Relaxed structures: Pd5PtSn8

Shear strain was applied to Pd5PtSn8 between [001] and [010]. The strain is the decrease of the right angle between them, in hundredths of a radian. Indices refer to the conventional cell of the ordered crystal (P2/m). On the hexagonal axes of the simpler crystal in which Pd and Pt aren't told apart, [010] is of the type <11-20>. Only the atoms relaxed in the strained cells.

Pd5PtSn8 (P2/m), relaxed in r2SCAN (VASP):
{"group": "P2/m", "cell": {"a": 7.344, "b": 4.307, "c": 9.697, "beta": 104.46}, "sites": [["Pd", "1a", 0, 0, 0], ["Pd", "2m", 0.0984, 0, 0.2918], ["Pd", "2n", 0.4014, 0.5, 0.7067], ["Pt", "1e", 0.5, 0.5, 0], ["Sn", "2m", 0.2, 0, 0.5968], ["Sn", "2m", 0.3816, 0, 0.1369], ["Sn", "2n", 0.1192, 0.5, 0.8617], ["Sn", "2n", 0.2993, 0.5, 0.4043]]}

Pd5PtSn8 (P2/m), +1.2% shear strain between [001] and [010], relaxed in r2SCAN (VASP):
{"group": "P-1", "cell": {"a": 4.307, "b": 7.345, "c": 9.698, "alpha": 75.53, "beta": 89.31, "gamma": 89.83}, "sites": [["Pd", "1a", 0, 0, 0], ["Pd", "2i", 0.0015, 0.9017, 0.2918], ["Pd", "2i", 0.4977, 0.5986, 0.7067], ["Pt", "1e", 0.5, 0.5, 0], ["Sn", "2i", 0.0011, 0.3815, 0.8631], ["Sn", "2i", 0.0014, 0.2, 0.4033], ["Sn", "2i", 0.4993, 0.1193, 0.1383], ["Sn", "2i", 0.4993, 0.2993, 0.5957]]}

Pd5PtSn8 (P2/m), +1.2% shear strain between [001] and [010], relaxed in PBEsol (VASP):
{"group": "P-1", "cell": {"a": 4.283, "b": 7.301, "c": 9.62, "alpha": 75.51, "beta": 89.31, "gamma": 89.83}, "sites": [["Pd", "1a", 0, 0, 0], ["Pd", "2i", 0.0014, 0.9018, 0.2914], ["Pd", "2i", 0.498, 0.5984, 0.7073], ["Pt", "1e", 0.5, 0.5, 0], ["Sn", "2i", 0.001, 0.3811, 0.8627], ["Sn", "2i", 0.0011, 0.2004, 0.4024], ["Sn", "2i", 0.4994, 0.1186, 0.1383], ["Sn", "2i", 0.4994, 0.2989, 0.5967]]}

Pd5PtSn8 (P2/m), +2.4% shear strain between [001] and [010], relaxed in r2SCAN (VASP):
{"group": "P-1", "cell": {"a": 4.307, "b": 7.345, "c": 9.698, "alpha": 75.53, "beta": 88.62, "gamma": 89.65}, "sites": [["Pd", "1a", 0, 0, 0], ["Pd", "2i", 0.0029, 0.9017, 0.2918], ["Pd", "2i", 0.4955, 0.5987, 0.7067], ["Pt", "1e", 0.5, 0.5, 0], ["Sn", "2i", 0.0022, 0.3814, 0.8632], ["Sn", "2i", 0.0027, 0.2, 0.4033], ["Sn", "2i", 0.4985, 0.2993, 0.5958], ["Sn", "2i", 0.4985, 0.1194, 0.1382]]}

Pd5PtSn8 (P2/m), +2.4% shear strain between [001] and [010], relaxed in PBEsol (VASP):
{"group": "P-1", "cell": {"a": 4.284, "b": 7.301, "c": 9.621, "alpha": 75.51, "beta": 88.62, "gamma": 89.65}, "sites": [["Pd", "1a", 0, 0, 0], ["Pd", "2i", 0.0026, 0.9019, 0.2914], ["Pd", "2i", 0.4963, 0.5984, 0.7073], ["Pt", "1e", 0.5, 0.5, 0], ["Sn", "2i", 0.002, 0.381, 0.8628], ["Sn", "2i", 0.002, 0.2004, 0.4024], ["Sn", "2i", 0.4987, 0.1188, 0.1383], ["Sn", "2i", 0.4989, 0.2989, 0.5967]]}

Pd5PtSn8 (P2/m), +3.6% shear strain between [001] and [010], relaxed in r2SCAN (VASP):
{"group": "P-1", "cell": {"a": 4.307, "b": 7.345, "c": 9.699, "alpha": 75.53, "beta": 87.94, "gamma": 89.48}, "sites": [["Pd", "1a", 0, 0, 0], ["Pd", "2i", 0.0043, 0.9017, 0.2918], ["Pd", "2i", 0.4934, 0.5988, 0.7067], ["Pt", "1e", 0.5, 0.5, 0], ["Sn", "2i", 0.0033, 0.3812, 0.8633], ["Sn", "2i", 0.0039, 0.2, 0.4034], ["Sn", "2i", 0.4978, 0.1196, 0.1382], ["Sn", "2i", 0.4978, 0.2993, 0.5958]]}

Pd5PtSn8 (P2/m), +3.6% shear strain between [001] and [010], relaxed in PBEsol (VASP):
{"group": "P-1", "cell": {"a": 4.284, "b": 7.301, "c": 9.622, "alpha": 75.51, "beta": 87.94, "gamma": 89.48}, "sites": [["Pd", "1a", 0, 0, 0], ["Pd", "2i", 0.0039, 0.9019, 0.2913], ["Pd", "2i", 0.4944, 0.5985, 0.7073], ["Pt", "1e", 0.5, 0.5, 0], ["Sn", "2i", 0.003, 0.3808, 0.8628], ["Sn", "2i", 0.0031, 0.2004, 0.4025], ["Sn", "2i", 0.4981, 0.1189, 0.1383], ["Sn", "2i", 0.4983, 0.2989, 0.5968]]}
